SrZn4Si3 (P4/mmm)

SrZn4Si3 was derived from CaZn4Si3 (P4/mmm) by replacing Ca by Sr.

Structure relaxed by r2SCAN in our DFT code. Relaxed separately: PBEsol (our DFT code) and the machine-learned potential PET-OMat-S.

Computing times, on virtual CPUs of a shared AMD EPYC server
Method | k-points | One run
r2SCAN (our DFT code) | 9×9×5 | 43 s on 1 CPU
r2SCAN (GPAW) | 9×9×5 | not given
PBEsol (our DFT code) | 9×9×5 | 25 s on 1 CPU
mBEEF (VASP) | 9×9×5 | not given
r2SCAN+SOC (our DFT code) | 9×9×5 | 80 s on 1 CPU
HSE06 (our DFT code) | 7×7×4 | 48 s on 4 CPUs
PET-OMat-S | n/a | under 1 s on 1 CPU
One run is the wall time to compute the 8-atom cell from scratch, at fixed geometry with those k-points, plus any analysis of its bands, orbitals and charges, which differs between methods.

The density of states is a broadened average over interpolated bands, and can be 20% or more from the value at the Fermi level itself.

data_SrZn4Si3
_symmetry_space_group_name_H-M 'P4/mmm'
_symmetry_Int_Tables_number 123
_cell_length_a 4.33
_cell_length_b 4.33
_cell_length_c 7.714
_cell_angle_alpha 90
_cell_angle_beta 90
_cell_angle_gamma 90
loop_
_atom_site_label
_atom_site_fract_x
_atom_site_fract_y
_atom_site_fract_z
Si1 0 0 0.5
Si2 0.5 0.5 0.1547
Sr1 0 0 0
Zn1 0 0.5 0.323

Property | Method and value
Formation energy (eV/atom) | r2SCAN gives −0.191, PBEsol gives −0.189, PET-OMat-S gives −0.169
Volume per atom (Å³) | r2SCAN gives 18.08, PBEsol gives 17.69, PET-OMat-S gives 18.65
Bulk modulus (GPa) | PBEsol gives 77, PET-OMat-S gives 65
Density of states at E_F (states/eV per atom) | r2SCAN gives 0.21, PBEsol gives 0.23
Shear modulus (GPa) | PBEsol gives 37, PET-OMat-S gives 40
Debye temperature from elasticity (K) | PBEsol gives 344, PET-OMat-S gives 357
Highest phonon at Γ (cm⁻¹) | PBEsol gives 402, PET-OMat-S gives 390

It has no band gap in r2SCAN. It has none in HSE06 either.

At 0 K, PBEsol finds an imaginary vibration in a supercell of 144 atoms, which may only come from too few k-points.